Computed properties of Pt4NiHg (P4/mmm)

This crystal was derived from Pt4NiZn (P4/mmm) by replacing Zn by Hg.

The geometry is from PBEsol (VASP, 450 eV cutoff) under symmetry constraints. Single-point runs followed with the hybrid HSEsol (our DFT code).

Computing times, on virtual CPUs of a shared AMD EPYC server
Method | k-points | One run
PBEsol (VASP) | 13×13×3 | not given
MGGAC (VASP) | 13×13×3 | not given
r2SCAN (our DFT code) | 13×13×3 | 95 s on 1 CPU
HSEsol (our DFT code) | 11×11×3 | 59 s on 8 CPUs
PBEsol+DMFT (w2dynamics) | 16×16×4 | not given
One run is the wall time to compute the 6-atom cell from scratch, at fixed geometry with those k-points, plus any analysis of its bands, orbitals and charges, which differs between methods. DMFT's k-points and times are for primitive cells, which can have fewer atoms, and one run covers its bands and all the iterations of its loop.

The anisotropy is the energy with the spins across an axis, as a mean over such directions, less that with them along it. Here that axis is the crystal's main axis of symmetry. It is the spin-orbit part alone, with no dipolar or shape energy, for a perfectly ordered crystal at 0 K, from the magnetic force theorem on a finer k-mesh than the one listed (in the first method, 23×23×6). In tests on 17 metals, PBEsol gave the measured sign for 16, but came within a factor of two for only 10. HSEsol tends to make a metal's bands too wide and its moments too large, so a GGA is often nearer to measurement. HSEsol is HSE06's screened hybrid on PBEsol in place of PBE. Bulk Pt4NiHg was computed with parallel spins. At its relaxed geometry under PBEsol, the lower of two antiparallel starts ends within 15 meV per magnetic atom, so the true order is left open.

The crystal is tetragonal, P4/mmm (No. 123), with a = 2.805 Å, c = 11.436 Å. Its sites are Ni 1a (0, 0, 0); Hg 1d (1/2, 1/2, 1/2); Pt 2g (0, 0, 0.3143), 2h (1/2, 1/2, 0.1433).

At 0 K, PBEsol finds no imaginary vibration at the zone centre.

Property | Method and value
Formation energy (eV/atom) | PBEsol gives −0.006
Spin moment per atom (μB) | PBEsol gives 0.24, HSEsol gives 0.31
Volume per atom (Å³) | PBEsol gives 14.99
Magnetocrystalline anisotropy (positive for an easy axis), in meV/atom | PBEsol gives −0.104

It has no band gap in PBEsol, and the states at the Fermi level are mainly Pt d and Ni d. It has none in HSEsol either. With levels on about a quarter more k-points along each axis than its usual fine mesh, PBEsol gives a magnetocrystalline anisotropy (positive for an easy axis) of −0.133 meV/atom. r2SCAN in our DFT code disagrees on the magnetocrystalline anisotropy (positive for an easy axis), giving −0.247 meV/atom. The hybrid HSE06 in our DFT code has no result, as its electronic state failed the program's own checks. Dynamical mean-field theory (PBEsol+DMFT in w2dynamics; U = 8.5 eV and J = 0.93 eV on Ni d) describes the paramagnet at 600 K. Such results depend on U and J. The paramagnet is a Fermi liquid. It has a mass enhancement of 1.3 and no large unscreened d moment.